Relaxed structures: C22H14N2

Hydrostatic pressure was applied to C22H14N2. The atoms and the lattice relaxed at each pressure.

C22H14N2 (P21/c), relaxed in r2SCAN+D3(BJ):
{"group": "P2_1/c", "cell": {"a": 9.442, "b": 5.192, "c": 15.14, "beta": 111.98}, "sites": [["C", "4e", 0.013, 0.6763, 0.6267], ["C", "4e", 0.0679, 0.034, 0.5396], ["C", "4e", 0.1069, 0.6158, 0.1241], ["C", "4e", 0.1206, 0.1122, 0.9501], ["C", "4e", 0.1586, 0.2432, 0.5315], ["C", "4e", 0.2084, 0.6777, 0.7686], ["C", "4e", 0.232, 0.6112, 0.2157], ["C", "4e", 0.3081, 0.6198, 0.8605], ["C", "4e", 0.359, 0.0474, 0.7598], ["C", "4e", 0.4334, 0.7205, 0.4015], ["C", "4e", 0.4574, 0.5077, 0.3519], ["H", "4e", 0.0398, 0.1161, 0.2299], ["H", "4e", 0.1905, 0.5487, 0.4455], ["H", "4e", 0.2604, 0.2081, 0.0917], ["H", "4e", 0.2866, 0.0425, 0.3986], ["H", "4e", 0.3826, 0.2128, 0.7243], ["H", "4e", 0.4455, 0.6177, 0.6142], ["H", "4e", 0.4871, 0.2409, 0.5268], ["N", "4e", 0.0737, 0.557, 0.7145]]}

C22H14N2 (P21/c), relaxed in rVV10:
{"group": "P2_1/c", "cell": {"a": 9.581, "b": 5.129, "c": 15.253, "beta": 112.5}, "sites": [["C", "4e", 0.0129, 0.6733, 0.6275], ["C", "4e", 0.0683, 0.0336, 0.5396], ["C", "4e", 0.1074, 0.6179, 0.1245], ["C", "4e", 0.1213, 0.1097, 0.9493], ["C", "4e", 0.1594, 0.2443, 0.5312], ["C", "4e", 0.209, 0.6748, 0.7699], ["C", "4e", 0.2328, 0.6136, 0.2161], ["C", "4e", 0.3089, 0.6172, 0.8623], ["C", "4e", 0.3606, 0.046, 0.7596], ["C", "4e", 0.4349, 0.7221, 0.4027], ["C", "4e", 0.4594, 0.5086, 0.3522], ["H", "4e", 0.0405, 0.1246, 0.2311], ["H", "4e", 0.1918, 0.5519, 0.4443], ["H", "4e", 0.262, 0.2074, 0.0914], ["H", "4e", 0.2873, 0.0456, 0.4012], ["H", "4e", 0.3843, 0.2121, 0.7232], ["H", "4e", 0.4432, 0.6182, 0.6143], ["H", "4e", 0.4856, 0.2396, 0.5252], ["N", "4e", 0.073, 0.554, 0.7162]]}

C22H14N2 (P21/c), relaxed in r2SCAN+D3(BJ)-ATM:
{"group": "P2_1/c", "cell": {"a": 9.488, "b": 5.218, "c": 15.175, "beta": 112.08}, "sites": [["C", "4e", 0.0131, 0.6783, 0.6266], ["C", "4e", 0.0677, 0.0338, 0.5396], ["C", "4e", 0.1066, 0.6152, 0.124], ["C", "4e", 0.1202, 0.1146, 0.9501], ["C", "4e", 0.1581, 0.2417, 0.5314], ["C", "4e", 0.2079, 0.6795, 0.7683], ["C", "4e", 0.2314, 0.6108, 0.2154], ["C", "4e", 0.3074, 0.6215, 0.86], ["C", "4e", 0.3583, 0.0464, 0.7594], ["C", "4e", 0.4325, 0.7203, 0.4008], ["C", "4e", 0.4566, 0.5089, 0.3513], ["H", "4e", 0.0396, 0.1123, 0.2296], ["H", "4e", 0.1898, 0.5453, 0.4454], ["H", "4e", 0.2597, 0.2099, 0.0915], ["H", "4e", 0.286, 0.04, 0.398], ["H", "4e", 0.3819, 0.2107, 0.724], ["H", "4e", 0.4464, 0.6152, 0.6149], ["H", "4e", 0.4881, 0.2409, 0.5276], ["N", "4e", 0.0736, 0.5597, 0.7143]]}

C22H14N2 (P21/c), relaxed in HSE06+D3(BJ):
{"group": "P2_1/c", "cell": {"a": 9.538, "b": 5.189, "c": 15.183, "beta": 112.35}, "sites": [["C", "4e", 0.0131, 0.6792, 0.6269], ["C", "4e", 0.0677, 0.0329, 0.5393], ["C", "4e", 0.1068, 0.616, 0.1238], ["C", "4e", 0.1204, 0.1166, 0.9496], ["C", "4e", 0.1583, 0.2399, 0.5308], ["C", "4e", 0.2073, 0.6803, 0.7685], ["C", "4e", 0.2316, 0.612, 0.2152], ["C", "4e", 0.3064, 0.6233, 0.8604], ["C", "4e", 0.3588, 0.044, 0.7588], ["C", "4e", 0.4316, 0.7197, 0.4007], ["C", "4e", 0.4566, 0.5103, 0.3507], ["H", "4e", 0.0382, 0.1091, 0.2306], ["H", "4e", 0.1905, 0.5422, 0.4447], ["H", "4e", 0.2604, 0.2127, 0.0907], ["H", "4e", 0.2846, 0.0369, 0.399], ["H", "4e", 0.3832, 0.207, 0.7228], ["H", "4e", 0.4461, 0.6133, 0.6159], ["H", "4e", 0.4894, 0.2421, 0.5275], ["N", "4e", 0.0731, 0.5619, 0.7147]]}

C22H14N2 (P21/c), at 1.5 GPa, relaxed in r2SCAN+D3(BJ) (doubtful: two programs disagree under rVV10):
{"group": "P2_1/c", "cell": {"a": 9.085, "b": 5.066, "c": 14.791, "beta": 110.73}, "sites": [["C", "4e", 0.0132, 0.6636, 0.6276], ["C", "4e", 0.0691, 0.0352, 0.5399], ["C", "4e", 0.1086, 0.6203, 0.125], ["C", "4e", 0.1233, 0.0977, 0.9497], ["C", "4e", 0.1616, 0.248, 0.0318], ["C", "4e", 0.2128, 0.6656, 0.7705], ["C", "4e", 0.2359, 0.6149, 0.2172], ["C", "4e", 0.314, 0.6073, 0.8635], ["C", "4e", 0.3637, 0.0522, 0.762], ["C", "4e", 0.4401, 0.7245, 0.405], ["C", "4e", 0.4633, 0.5027, 0.3552], ["H", "4e", 0.0431, 0.1417, 0.2309], ["H", "4e", 0.1941, 0.5698, 0.4452], ["H", "4e", 0.2646, 0.1975, 0.0929], ["H", "4e", 0.2921, 0.0607, 0.4019], ["H", "4e", 0.3867, 0.2245, 0.7263], ["H", "4e", 0.4394, 0.6299, 0.6104], ["H", "4e", 0.4796, 0.2372, 0.5224], ["N", "4e", 0.0759, 0.5389, 0.716]]}

C22H14N2 (P21/c), at 1.5 GPa, relaxed in rVV10 (doubtful: two programs disagree under rVV10):
{"group": "P2_1/c", "cell": {"a": 9.216, "b": 5.026, "c": 14.929, "beta": 111.24}, "sites": [["C", "4e", 0.0132, 0.6614, 0.628], ["C", "4e", 0.0694, 0.0348, 0.5399], ["C", "4e", 0.109, 0.6219, 0.1251], ["C", "4e", 0.1237, 0.0958, 0.9492], ["C", "4e", 0.1622, 0.2473, 0.0316], ["C", "4e", 0.213, 0.6638, 0.7713], ["C", "4e", 0.2365, 0.6165, 0.2173], ["C", "4e", 0.3143, 0.6065, 0.8646], ["C", "4e", 0.3647, 0.0518, 0.7615], ["C", "4e", 0.4408, 0.7242, 0.4057], ["C", "4e", 0.4644, 0.5021, 0.3551], ["H", "4e", 0.0437, 0.1482, 0.2316], ["H", "4e", 0.1952, 0.572, 0.4445], ["H", "4e", 0.266, 0.1972, 0.0925], ["H", "4e", 0.2923, 0.0616, 0.4038], ["H", "4e", 0.3876, 0.2246, 0.725], ["H", "4e", 0.4381, 0.6321, 0.6107], ["H", "4e", 0.479, 0.2382, 0.5214], ["N", "4e", 0.0751, 0.5369, 0.7172]]}

C22H14N2 (P21/c), at 1.5 GPa, relaxed in r2SCAN+D3(BJ)-ATM:
{"group": "P2_1/c", "cell": {"a": 9.123, "b": 5.078, "c": 14.824, "beta": 110.85}, "sites": [["C", "4e", 0.0132, 0.6648, 0.6275], ["C", "4e", 0.0689, 0.035, 0.5399], ["C", "4e", 0.1084, 0.6199, 0.1249], ["C", "4e", 0.123, 0.0992, 0.9497], ["C", "4e", 0.1613, 0.249, 0.0318], ["C", "4e", 0.2123, 0.6665, 0.7703], ["C", "4e", 0.2355, 0.6148, 0.217], ["C", "4e", 0.3134, 0.6082, 0.8631], ["C", "4e", 0.3631, 0.0515, 0.7617], ["C", "4e", 0.4393, 0.7245, 0.4046], ["C", "4e", 0.4626, 0.5036, 0.3548], ["H", "4e", 0.0428, 0.1394, 0.2307], ["H", "4e", 0.1938, 0.5676, 0.4452], ["H", "4e", 0.2642, 0.1988, 0.0927], ["H", "4e", 0.2915, 0.0594, 0.4015], ["H", "4e", 0.3862, 0.2231, 0.726], ["H", "4e", 0.44, 0.6282, 0.6108], ["H", "4e", 0.4804, 0.2371, 0.5229], ["N", "4e", 0.0757, 0.5405, 0.7158]]}

C22H14N2 (P21/c), at 1.5 GPa, relaxed in HSE06+D3(BJ):
{"group": "P2_1/c", "cell": {"a": 9.153, "b": 5.049, "c": 14.812, "beta": 111.01}, "sites": [["C", "4e", 0.0135, 0.6649, 0.6278], ["C", "4e", 0.069, 0.0341, 0.5396], ["C", "4e", 0.1087, 0.6212, 0.1247], ["C", "4e", 0.1231, 0.1003, 0.9492], ["C", "4e", 0.1616, 0.2496, 0.5311], ["C", "4e", 0.2119, 0.6667, 0.7705], ["C", "4e", 0.2359, 0.6161, 0.2169], ["C", "4e", 0.3125, 0.6094, 0.8636], ["C", "4e", 0.3638, 0.0494, 0.7611], ["C", "4e", 0.4385, 0.724, 0.4046], ["C", "4e", 0.4627, 0.5047, 0.3543], ["H", "4e", 0.0413, 0.1372, 0.2318], ["H", "4e", 0.1946, 0.5653, 0.4443], ["H", "4e", 0.2655, 0.2016, 0.0917], ["H", "4e", 0.2902, 0.0571, 0.4025], ["H", "4e", 0.3876, 0.22, 0.7249], ["H", "4e", 0.4396, 0.6268, 0.6117], ["H", "4e", 0.4817, 0.2384, 0.5226], ["N", "4e", 0.0753, 0.5418, 0.7163]]}

C22H14N2 (P21/c), at 3 GPa, relaxed in r2SCAN+D3(BJ):
{"group": "P2_1/c", "cell": {"a": 8.854, "b": 4.997, "c": 14.562, "beta": 109.79}, "sites": [["C", "4e", 0.013, 0.6558, 0.628], ["C", "4e", 0.0697, 0.0358, 0.5401], ["C", "4e", 0.1094, 0.6232, 0.1255], ["C", "4e", 0.1251, 0.0889, 0.9496], ["C", "4e", 0.1633, 0.2426, 0.0321], ["C", "4e", 0.2151, 0.6578, 0.7715], ["C", "4e", 0.2381, 0.6176, 0.218], ["C", "4e", 0.317, 0.5994, 0.865], ["C", "4e", 0.3662, 0.0544, 0.7631], ["C", "4e", 0.4434, 0.7274, 0.407], ["C", "4e", 0.4663, 0.5004, 0.3571], ["H", "4e", 0.0448, 0.1574, 0.2311], ["H", "4e", 0.1965, 0.5828, 0.4454], ["H", "4e", 0.2666, 0.1908, 0.0939], ["H", "4e", 0.2945, 0.0717, 0.4037], ["H", "4e", 0.389, 0.2306, 0.7272], ["H", "4e", 0.4362, 0.6364, 0.6082], ["H", "4e", 0.476, 0.2346, 0.5199], ["N", "4e", 0.0768, 0.5277, 0.7167]]}

C22H14N2 (P21/c), at 3 GPa, relaxed in rVV10:
{"group": "P2_1/c", "cell": {"a": 8.978, "b": 4.97, "c": 14.694, "beta": 110.25}, "sites": [["C", "4e", 0.0131, 0.654, 0.6284], ["C", "4e", 0.07, 0.0355, 0.54], ["C", "4e", 0.1098, 0.6245, 0.1256], ["C", "4e", 0.1253, 0.0874, 0.9491], ["C", "4e", 0.1637, 0.2421, 0.0318], ["C", "4e", 0.2153, 0.6567, 0.7721], ["C", "4e", 0.2385, 0.6188, 0.218], ["C", "4e", 0.3172, 0.5994, 0.8659], ["C", "4e", 0.3668, 0.0546, 0.7625], ["C", "4e", 0.4439, 0.7263, 0.4075], ["C", "4e", 0.467, 0.001, 0.8568], ["H", "4e", 0.0456, 0.1631, 0.2317], ["H", "4e", 0.1972, 0.5847, 0.4447], ["H", "4e", 0.2677, 0.1906, 0.0934], ["H", "4e", 0.2948, 0.0718, 0.4053], ["H", "4e", 0.3894, 0.2313, 0.7259], ["H", "4e", 0.4355, 0.6395, 0.6088], ["H", "4e", 0.4756, 0.2364, 0.5191], ["N", "4e", 0.0762, 0.5262, 0.7177]]}

C22H14N2 (P21/c), at 3 GPa, relaxed in r2SCAN+D3(BJ)-ATM:
{"group": "P2_1/c", "cell": {"a": 8.887, "b": 5.006, "c": 14.589, "beta": 109.91}, "sites": [["C", "4e", 0.013, 0.6567, 0.6279], ["C", "4e", 0.0696, 0.0357, 0.5401], ["C", "4e", 0.1092, 0.6229, 0.1254], ["C", "4e", 0.1249, 0.09, 0.9496], ["C", "4e", 0.163, 0.2434, 0.0321], ["C", "4e", 0.2147, 0.6586, 0.7713], ["C", "4e", 0.2377, 0.6175, 0.2179], ["C", "4e", 0.3165, 0.6001, 0.8647], ["C", "4e", 0.3658, 0.0539, 0.7629], ["C", "4e", 0.4428, 0.7274, 0.4067], ["C", "4e", 0.4657, 0.5011, 0.3568], ["H", "4e", 0.0445, 0.1556, 0.231], ["H", "4e", 0.1962, 0.5811, 0.4454], ["H", "4e", 0.2663, 0.1918, 0.0937], ["H", "4e", 0.2941, 0.0707, 0.4033], ["H", "4e", 0.3886, 0.2296, 0.7271], ["H", "4e", 0.4367, 0.6351, 0.6085], ["H", "4e", 0.4766, 0.2345, 0.5202], ["N", "4e", 0.0767, 0.5289, 0.7165]]}

C22H14N2 (P21/c), at 3 GPa, relaxed in HSE06+D3(BJ):
{"group": "P2_1/c", "cell": {"a": 8.903, "b": 4.977, "c": 14.569, "beta": 110.03}, "sites": [["C", "4e", 0.0134, 0.6563, 0.6282], ["C", "4e", 0.0697, 0.035, 0.5398], ["C", "4e", 0.1097, 0.6242, 0.1252], ["C", "4e", 0.125, 0.0905, 0.9492], ["C", "4e", 0.1634, 0.2442, 0.0315], ["C", "4e", 0.2144, 0.6583, 0.7715], ["C", "4e", 0.2383, 0.6189, 0.2178], ["C", "4e", 0.3159, 0.6008, 0.8652], ["C", "4e", 0.3666, 0.0521, 0.7624], ["C", "4e", 0.4421, 0.727, 0.4068], ["C", "4e", 0.466, 0.5018, 0.3564], ["H", "4e", 0.043, 0.1542, 0.2321], ["H", "4e", 0.197, 0.5797, 0.4446], ["H", "4e", 0.2677, 0.194, 0.0928], ["H", "4e", 0.2929, 0.0692, 0.4044], ["H", "4e", 0.3902, 0.2269, 0.7261], ["H", "4e", 0.4362, 0.6343, 0.6092], ["H", "4e", 0.4777, 0.2356, 0.5198], ["N", "4e", 0.0764, 0.5295, 0.717]]}

C22H14N2 (P21/c), at 4.5 GPa, relaxed in r2SCAN+D3(BJ):
{"group": "P2_1/c", "cell": {"a": 8.681, "b": 4.947, "c": 14.39, "beta": 109.05}, "sites": [["C", "4e", 0.0126, 0.6501, 0.6282], ["C", "4e", 0.0701, 0.0364, 0.5402], ["C", "4e", 0.1098, 0.6253, 0.1258], ["C", "4e", 0.1266, 0.0823, 0.9496], ["C", "4e", 0.1645, 0.2385, 0.0324], ["C", "4e", 0.2166, 0.652, 0.7721], ["C", "4e", 0.2396, 0.6197, 0.2185], ["C", "4e", 0.319, 0.5936, 0.866], ["C", "4e", 0.368, 0.0559, 0.7638], ["C", "4e", 0.4456, 0.7296, 0.4084], ["C", "4e", 0.4683, 0.0011, 0.8583], ["H", "4e", 0.046, 0.1692, 0.2312], ["H", "4e", 0.1982, 0.5928, 0.4457], ["H", "4e", 0.2676, 0.1853, 0.0948], ["H", "4e", 0.2958, 0.0797, 0.4049], ["H", "4e", 0.3908, 0.2348, 0.7278], ["H", "4e", 0.434, 0.6409, 0.6067], ["H", "4e", 0.4737, 0.2325, 0.5181], ["N", "4e", 0.0774, 0.5193, 0.7171]]}

C22H14N2 (P21/c), at 4.5 GPa, relaxed in rVV10:
{"group": "P2_1/c", "cell": {"a": 8.798, "b": 4.927, "c": 14.518, "beta": 109.49}, "sites": [["C", "4e", 0.0128, 0.6483, 0.6285], ["C", "4e", 0.0705, 0.0358, 0.5401], ["C", "4e", 0.1104, 0.6268, 0.1258], ["C", "4e", 0.1267, 0.081, 0.9492], ["C", "4e", 0.165, 0.2383, 0.0321], ["C", "4e", 0.2169, 0.6508, 0.7725], ["C", "4e", 0.2401, 0.6211, 0.2184], ["C", "4e", 0.3192, 0.5936, 0.8668], ["C", "4e", 0.3687, 0.0558, 0.7632], ["C", "4e", 0.446, 0.7284, 0.4088], ["C", "4e", 0.4689, 0.0026, 0.858], ["H", "4e", 0.0469, 0.1745, 0.2316], ["H", "4e", 0.1988, 0.5944, 0.4451], ["H", "4e", 0.2689, 0.1857, 0.0943], ["H", "4e", 0.2961, 0.0797, 0.4064], ["H", "4e", 0.3912, 0.235, 0.7265], ["H", "4e", 0.4335, 0.644, 0.6073], ["H", "4e", 0.4736, 0.2346, 0.5174], ["N", "4e", 0.0769, 0.5178, 0.718]]}

C22H14N2 (P21/c), at 4.5 GPa, relaxed in r2SCAN+D3(BJ)-ATM:
{"group": "P2_1/c", "cell": {"a": 8.708, "b": 4.955, "c": 14.411, "beta": 109.15}, "sites": [["C", "4e", 0.0127, 0.6509, 0.6281], ["C", "4e", 0.0701, 0.0362, 0.5402], ["C", "4e", 0.1098, 0.6251, 0.1257], ["C", "4e", 0.1264, 0.0834, 0.9496], ["C", "4e", 0.1643, 0.2393, 0.0324], ["C", "4e", 0.2163, 0.6527, 0.7719], ["C", "4e", 0.2393, 0.6197, 0.2184], ["C", "4e", 0.3185, 0.5941, 0.8658], ["C", "4e", 0.3677, 0.0553, 0.7637], ["C", "4e", 0.4451, 0.7296, 0.4081], ["C", "4e", 0.4679, 0.0005, 0.8581], ["H", "4e", 0.0458, 0.1675, 0.2311], ["H", "4e", 0.1979, 0.5911, 0.4457], ["H", "4e", 0.2676, 0.1865, 0.0946], ["H", "4e", 0.2955, 0.0789, 0.4046], ["H", "4e", 0.3904, 0.2338, 0.7277], ["H", "4e", 0.4344, 0.6398, 0.607], ["H", "4e", 0.4742, 0.2325, 0.5184], ["N", "4e", 0.0773, 0.5204, 0.7169]]}

C22H14N2 (P21/c), at 4.5 GPa, relaxed in HSE06+D3(BJ):
{"group": "P2_1/c", "cell": {"a": 8.723, "b": 4.92, "c": 14.4, "beta": 109.31}, "sites": [["C", "4e", 0.0131, 0.6502, 0.6285], ["C", "4e", 0.0701, 0.0357, 0.5399], ["C", "4e", 0.1102, 0.6262, 0.1256], ["C", "4e", 0.1264, 0.0832, 0.9492], ["C", "4e", 0.1646, 0.2395, 0.0318], ["C", "4e", 0.2161, 0.6526, 0.7722], ["C", "4e", 0.2398, 0.6205, 0.2184], ["C", "4e", 0.3182, 0.595, 0.8664], ["C", "4e", 0.3684, 0.0546, 0.7633], ["C", "4e", 0.4447, 0.7287, 0.4083], ["C", "4e", 0.4682, 0.0008, 0.8578], ["H", "4e", 0.0444, 0.1667, 0.2323], ["H", "4e", 0.1987, 0.5907, 0.4448], ["H", "4e", 0.2689, 0.1877, 0.0938], ["H", "4e", 0.2946, 0.0775, 0.4057], ["H", "4e", 0.3919, 0.2326, 0.7268], ["H", "4e", 0.4338, 0.6404, 0.6076], ["H", "4e", 0.4749, 0.2341, 0.518], ["N", "4e", 0.0771, 0.5208, 0.7175]]}

C22H14N2 (P21/c), at 6 GPa, relaxed in r2SCAN+D3(BJ):
{"group": "P2_1/c", "cell": {"a": 8.536, "b": 4.912, "c": 14.239, "beta": 108.37}, "sites": [["C", "4e", 0.0122, 0.6456, 0.6284], ["C", "4e", 0.0705, 0.0366, 0.5403], ["C", "4e", 0.1102, 0.6272, 0.126], ["C", "4e", 0.1279, 0.0774, 0.9496], ["C", "4e", 0.1655, 0.2355, 0.0327], ["C", "4e", 0.2178, 0.6472, 0.7725], ["C", "4e", 0.2408, 0.6217, 0.2188], ["C", "4e", 0.3205, 0.5886, 0.8668], ["C", "4e", 0.3695, 0.0565, 0.7644], ["C", "4e", 0.4473, 0.7318, 0.4094], ["C", "4e", 0.4698, 0.0019, 0.8593], ["H", "4e", 0.047, 0.1784, 0.2311], ["H", "4e", 0.1995, 0.6005, 0.4461], ["H", "4e", 0.2684, 0.1816, 0.0956], ["H", "4e", 0.2967, 0.0864, 0.4058], ["H", "4e", 0.3922, 0.2374, 0.7283], ["H", "4e", 0.4323, 0.6438, 0.6056], ["H", "4e", 0.4721, 0.2304, 0.5167], ["N", "4e", 0.0778, 0.5126, 0.7173]]}

C22H14N2 (P21/c), at 6 GPa, relaxed in rVV10:
{"group": "P2_1/c", "cell": {"a": 8.648, "b": 4.897, "c": 14.363, "beta": 108.78}, "sites": [["C", "4e", 0.0125, 0.6439, 0.6286], ["C", "4e", 0.0708, 0.0361, 0.5402], ["C", "4e", 0.1107, 0.6285, 0.126], ["C", "4e", 0.128, 0.0762, 0.9492], ["C", "4e", 0.1659, 0.2354, 0.0324], ["C", "4e", 0.2181, 0.6461, 0.7729], ["C", "4e", 0.2413, 0.623, 0.2187], ["C", "4e", 0.3206, 0.5888, 0.8675], ["C", "4e", 0.3701, 0.0564, 0.7638], ["C", "4e", 0.4475, 0.7304, 0.4098], ["C", "4e", 0.4703, 0.0034, 0.859], ["H", "4e", 0.0478, 0.1833, 0.2315], ["H", "4e", 0.2001, 0.6019, 0.4455], ["H", "4e", 0.2696, 0.1819, 0.0951], ["H", "4e", 0.297, 0.0861, 0.4072], ["H", "4e", 0.3925, 0.2376, 0.727], ["H", "4e", 0.432, 0.6469, 0.6061], ["H", "4e", 0.4721, 0.2328, 0.516], ["N", "4e", 0.0773, 0.5111, 0.7181]]}

C22H14N2 (P21/c), at 6 GPa, relaxed in r2SCAN+D3(BJ)-ATM:
{"group": "P2_1/c", "cell": {"a": 8.561, "b": 4.918, "c": 14.262, "beta": 108.49}, "sites": [["C", "4e", 0.0123, 0.6463, 0.6283], ["C", "4e", 0.0704, 0.0365, 0.5403], ["C", "4e", 0.1101, 0.6269, 0.126], ["C", "4e", 0.1277, 0.0782, 0.9497], ["C", "4e", 0.1653, 0.2361, 0.0327], ["C", "4e", 0.2175, 0.6479, 0.7723], ["C", "4e", 0.2406, 0.6215, 0.2187], ["C", "4e", 0.3201, 0.5892, 0.8666], ["C", "4e", 0.3692, 0.0561, 0.7643], ["C", "4e", 0.4469, 0.7318, 0.4092], ["C", "4e", 0.4695, 0.0014, 0.8591], ["H", "4e", 0.0467, 0.1769, 0.231], ["H", "4e", 0.1993, 0.5991, 0.446], ["H", "4e", 0.2683, 0.1824, 0.0955], ["H", "4e", 0.2965, 0.0856, 0.4055], ["H", "4e", 0.3919, 0.2367, 0.7282], ["H", "4e", 0.4326, 0.6429, 0.6058], ["H", "4e", 0.4725, 0.2304, 0.517], ["N", "4e", 0.0776, 0.5136, 0.7172]]}

C22H14N2 (P21/c), at 6 GPa, relaxed in HSE06+D3(BJ):
{"group": "P2_1/c", "cell": {"a": 8.566, "b": 4.886, "c": 14.235, "beta": 108.55}, "sites": [["C", "4e", 0.0128, 0.6454, 0.6287], ["C", "4e", 0.0705, 0.0361, 0.5401], ["C", "4e", 0.1106, 0.6281, 0.1258], ["C", "4e", 0.1276, 0.0777, 0.9492], ["C", "4e", 0.1656, 0.2361, 0.0321], ["C", "4e", 0.2174, 0.6474, 0.7726], ["C", "4e", 0.2411, 0.6225, 0.2188], ["C", "4e", 0.3199, 0.5896, 0.8671], ["C", "4e", 0.3698, 0.0555, 0.7639], ["C", "4e", 0.4466, 0.7311, 0.4093], ["C", "4e", 0.4698, 0.0016, 0.8588], ["H", "4e", 0.0454, 0.1765, 0.2322], ["H", "4e", 0.2001, 0.5989, 0.4451], ["H", "4e", 0.2697, 0.1834, 0.0946], ["H", "4e", 0.2959, 0.0849, 0.4066], ["H", "4e", 0.3932, 0.2357, 0.7273], ["H", "4e", 0.4322, 0.6436, 0.6064], ["H", "4e", 0.473, 0.2316, 0.5166], ["N", "4e", 0.0777, 0.5135, 0.7177]]}
